Relaxed structures: Mg3Cu2Zn2P4

A uniaxial stress strained Mg3Cu2Zn2P4 along [11-20]. Positive strain is tensile. Indices refer to the conventional cell of the ordered crystal (P-3m1). The atoms and the rest of the lattice relaxed, so that the only stress is the imposed one.

Mg3Cu2Zn2P4 (P-3m1), relaxed in PBEsol (VASP):
{"group": "P-3m1", "cell": {"a": 3.9, "c": 13.398}, "sites": [["Cu", "2d", "1/3", "2/3", 0.1339], ["Mg", "1a", 0, 0, 0], ["Mg", "2c", 0, 0, 0.259], ["P", "2d", "1/3", "2/3", 0.3758], ["P", "2d", "1/3", "2/3", 0.8709], ["Zn", "2d", "1/3", "2/3", 0.5638]]}

Mg3Cu2Zn2P4 (P-3m1), -0.8% uniaxial strain along [11-20], relaxed in r2SCAN (VASP):
{"group": "C2/m", "cell": {"a": 6.797, "b": 3.879, "c": 13.499, "beta": 90.06}, "sites": [["Cu", "4i", 0.1685, 0.5, 0.1334], ["Mg", "2a", 0, 0, 0], ["Mg", "4i", 0.0008, 0, 0.2587], ["P", "4i", 0.163, 0.5, 0.8707], ["P", "4i", 0.1668, 0.5, 0.3766], ["Zn", "4i", 0.165, 0.5, 0.5645]]}

Mg3Cu2Zn2P4 (P-3m1), -0.8% uniaxial strain along [11-20], relaxed in PBEsol (VASP):
{"group": "C2/m", "cell": {"a": 6.78, "b": 3.869, "c": 13.42, "beta": 90.01}, "sites": [["Cu", "4i", 0.1676, 0.5, 0.1339], ["Mg", "2a", 0, 0, 0], ["Mg", "4i", 0, 0, 0.2591], ["P", "4i", 0.1639, 0.5, 0.8709], ["P", "4i", 0.1667, 0.5, 0.3758], ["Zn", "4i", 0.1653, 0.5, 0.5636]]}

Mg3Cu2Zn2P4 (P-3m1), -1.6% uniaxial strain along [11-20], relaxed in r2SCAN (VASP):
{"group": "C2/m", "cell": {"a": 6.823, "b": 3.847, "c": 13.514, "beta": 90.11}, "sites": [["Cu", "4i", 0.1702, 0.5, 0.1334], ["Mg", "2a", 0, 0, 0], ["Mg", "4i", 0.0012, 0, 0.2588], ["P", "4i", 0.1597, 0.5, 0.8707], ["P", "4i", 0.1666, 0.5, 0.3766], ["Zn", "4i", 0.1638, 0.5, 0.5644]]}

Mg3Cu2Zn2P4 (P-3m1), -1.6% uniaxial strain along [11-20], relaxed in PBEsol (VASP):
{"group": "C2/m", "cell": {"a": 6.805, "b": 3.838, "c": 13.446, "beta": 90.03}, "sites": [["Cu", "4i", 0.1686, 0.5, 0.134], ["Mg", "2a", 0, 0, 0], ["Mg", "4i", 0.0001, 0, 0.7407], ["P", "4i", 0.1612, 0.5, 0.8709], ["P", "4i", 0.1667, 0.5, 0.3759], ["Zn", "4i", 0.1639, 0.5, 0.5634]]}

Mg3Cu2Zn2P4 (P-3m1), -2.4% uniaxial strain along [11-20], relaxed in r2SCAN (VASP):
{"group": "C2/m", "cell": {"a": 6.853, "b": 3.816, "c": 13.533, "beta": 90.12}, "sites": [["Cu", "4i", 0.1735, 0.5, 0.1332], ["Mg", "2a", 0, 0, 0], ["Mg", "4i", 0.0034, 0, 0.2588], ["P", "4i", 0.1545, 0.5, 0.8706], ["P", "4i", 0.1675, 0.5, 0.3766], ["Zn", "4i", 0.1614, 0.5, 0.5643]]}

Mg3Cu2Zn2P4 (P-3m1), -2.4% uniaxial strain along [11-20], relaxed in PBEsol (VASP):
{"group": "C2/m", "cell": {"a": 6.832, "b": 3.806, "c": 13.474, "beta": 90.05}, "sites": [["Cu", "4i", 0.1694, 0.5, 0.1341], ["Mg", "2a", 0, 0, 0], ["Mg", "4i", 0.0002, 0, 0.7404], ["P", "4i", 0.1584, 0.5, 0.8709], ["P", "4i", 0.1667, 0.5, 0.3759], ["Zn", "4i", 0.1625, 0.5, 0.5631]]}

Mg3Cu2Zn2P4 (P-3m1), -2.4% uniaxial strain along [11-20], other dimensions held, relaxed in r2SCAN (VASP):
{"group": "C2/m", "cell": {"a": 6.772, "b": 3.816, "c": 13.48, "beta": 90.0}, "sites": [["Cu", "4i", 0.1701, 0.5, 0.8666], ["Mg", "2a", 0, 0, 0], ["Mg", "4i", 0.001, 0, 0.7412], ["P", "4i", 0.1597, 0.5, 0.1292], ["P", "4i", 0.1666, 0.5, 0.6239], ["Zn", "4i", 0.1639, 0.5, 0.436]]}

Mg3Cu2Zn2P4 (P-3m1), -2.4% uniaxial strain along [11-20], other dimensions held, relaxed in PBEsol (VASP):
{"group": "C2/m", "cell": {"a": 6.755, "b": 3.806, "c": 13.396, "beta": 90.0}, "sites": [["Cu", "4i", 0.1683, 0.5, 0.8659], ["Mg", "2a", 0, 0, 0], ["Mg", "4i", 0.0001, 0, 0.2593], ["P", "4i", 0.1613, 0.5, 0.129], ["P", "4i", 0.1669, 0.5, 0.6247], ["Zn", "4i", 0.1636, 0.5, 0.437]]}
